Relaxed structures: Ti8C5

Hydrostatic pressure was applied to Ti8C5. The atoms and the lattice relaxed at each pressure.

Ti8C5 (R-3m), at 4 GPa, relaxed in PBE (VASP):
{"group": "R-3m", "cell": {"a": 6.092, "c": 14.743}, "sites": [["C", "3a", 0, 0, 0], ["C", "3b", 0, 0, 0.5], ["C", "9d", 0, 0.5, 0.5], ["Ti", "6c", 0, 0, 0.2452], ["Ti", "18h", 0.0084, 0.5042, 0.7539]]}

Ti8C5 (R-3m), at 8 GPa, relaxed in PBE (VASP):
{"group": "R-3m", "cell": {"a": 6.054, "c": 14.623}, "sites": [["C", "3a", 0, 0, 0], ["C", "3b", 0, 0, 0.5], ["C", "9d", 0, 0.5, 0.5], ["Ti", "6c", 0, 0, 0.2459], ["Ti", "18h", 0.0076, 0.5038, 0.7534]]}

Ti8C5 (R-3m), at 12 GPa, relaxed in PBE (VASP):
{"group": "R-3m", "cell": {"a": 6.018, "c": 14.518}, "sites": [["C", "3a", 0, 0, 0], ["C", "3b", 0, 0, 0.5], ["C", "9d", 0, 0.5, 0.5], ["Ti", "6c", 0, 0, 0.2465], ["Ti", "18h", 0.0068, 0.5034, 0.7531]]}

Ti8C5 (R-3m), at 16 GPa, relaxed in PBE (VASP):
{"group": "R-3m", "cell": {"a": 5.985, "c": 14.418}, "sites": [["C", "3a", 0, 0, 0], ["C", "3b", 0, 0, 0.5], ["C", "9d", 0, 0.5, 0.5], ["Ti", "6c", 0, 0, 0.247], ["Ti", "18h", 0.0062, 0.5031, 0.7527]]}
